Relaxed structures: LiMg7

Films of LiMg7 with (11-20) faces were cut to different thicknesses. Each has the bulk's composition, and bare surfaces. The in-plane lattice was held at the bulk's, and all atoms relaxed.

LiMg7 (P-6m2), relaxed in PBEsol (VASP):
{"group": "P-6m2", "cell": {"a": 3.168, "c": 20.301}, "sites": [["Li", "1e", "2/3", "1/3", 0], ["Mg", "1f", "2/3", "1/3", 0.5], ["Mg", "2h", "1/3", "2/3", 0.1195], ["Mg", "2h", "1/3", "2/3", 0.3731], ["Mg", "2i", "2/3", "1/3", 0.2463]]}

The (11-20) surface of LiMg7 (P-6m2), 4.8 Å film, relaxed in PBEsol (VASP):
24
Lattice="20.3008 0 0 0 5.4873 0 0 0 16.1681" pbc="T T F"
Mg 7.596 0.96 6.538
Mg 12.705 0.96 6.538
Li 0 4.332 6.527
Mg 5.06 4.596 6.544
Mg 10.15 4.604 6.538
Mg 15.24 4.596 6.544
Mg 2.497 0.952 6.579
Mg 17.804 0.952 6.579
Li 0 1.609 8.084
Mg 5.069 1.887 8.084
Mg 10.15 1.883 8.084
Mg 15.232 1.887 8.084
Mg 2.509 3.657 8.084
Mg 7.612 3.681 8.084
Mg 12.688 3.681 8.084
Mg 17.791 3.657 8.084
Mg 2.497 0.952 9.589
Mg 7.596 0.96 9.63
Mg 12.705 0.96 9.63
Mg 17.804 0.952 9.589
Li 0 4.332 9.641
Mg 5.06 4.596 9.624
Mg 10.15 4.604 9.63
Mg 15.24 4.596 9.624

The (11-20) surface of LiMg7 (P-6m2), 6.3 Å film, relaxed in PBEsol (VASP):
32
Lattice="20.3008 0 0 0 5.4873 0 0 0 17.7522" pbc="T T F"
Li 0 4.272 6.385
Mg 10.15 4.594 6.548
Mg 2.364 0.945 6.602
Mg 7.593 0.926 6.56
Mg 12.708 0.926 6.56
Mg 17.936 0.945 6.602
Mg 4.992 4.618 6.567
Mg 15.309 4.618 6.567
Mg 5.026 1.88 8.025
Mg 10.15 1.871 8.031
Mg 15.275 1.88 8.025
Mg 2.464 3.662 8.024
Mg 7.596 3.657 8.029
Mg 12.705 3.657 8.029
Mg 17.837 3.662 8.024
Li 0 1.784 8.203
Li 0 4.528 9.549
Mg 2.464 0.918 9.728
Mg 7.596 0.913 9.723
Mg 12.705 0.913 9.723
Mg 17.837 0.918 9.728
Mg 5.026 4.624 9.727
Mg 10.15 4.615 9.721
Mg 15.275 4.624 9.727
Mg 4.992 1.874 11.185
Mg 10.15 1.85 11.204
Mg 15.309 1.874 11.185
Mg 2.364 3.689 11.15
Mg 7.593 3.67 11.192
Mg 12.708 3.67 11.192
Mg 17.936 3.689 11.15
Li 0 1.528 11.367

The (11-20) surface of LiMg7 (P-6m2), 7.9 Å film, relaxed in PBEsol (VASP):
40
Lattice="20.3008 0 0 0 5.4873 0 0 0 19.3363" pbc="T T F"
Li 0 4.351 6.379
Mg 2.443 0.947 6.536
Mg 7.579 0.902 6.538
Mg 12.722 0.902 6.538
Mg 17.858 0.947 6.536
Mg 5.002 4.619 6.529
Mg 10.15 4.606 6.52
Mg 15.299 4.619 6.529
Mg 5.042 1.87 8.027
Mg 10.15 1.859 8.024
Mg 15.259 1.87 8.027
Mg 7.594 3.659 8.02
Mg 12.707 3.659 8.02
Li 0 1.713 8.079
Mg 2.446 3.671 8.051
Mg 17.855 3.671 8.051
Mg 2.486 0.921 9.668
Mg 7.601 0.916 9.668
Mg 12.7 0.916 9.668
Mg 17.815 0.921 9.668
Li 0 4.517 9.668
Mg 5.047 4.615 9.668
Mg 10.15 4.596 9.668
Mg 15.254 4.615 9.668
Li 0 1.713 11.258
Mg 5.042 1.87 11.309
Mg 10.15 1.859 11.312
Mg 15.259 1.87 11.309
Mg 2.446 3.671 11.286
Mg 7.594 3.659 11.316
Mg 12.707 3.659 11.316
Mg 17.855 3.671 11.286
Mg 2.443 0.947 12.801
Mg 7.579 0.902 12.799
Mg 12.722 0.902 12.799
Mg 17.858 0.947 12.801
Mg 5.002 4.619 12.807
Mg 10.15 4.606 12.816
Mg 15.299 4.619 12.807
Li 0 4.351 12.958
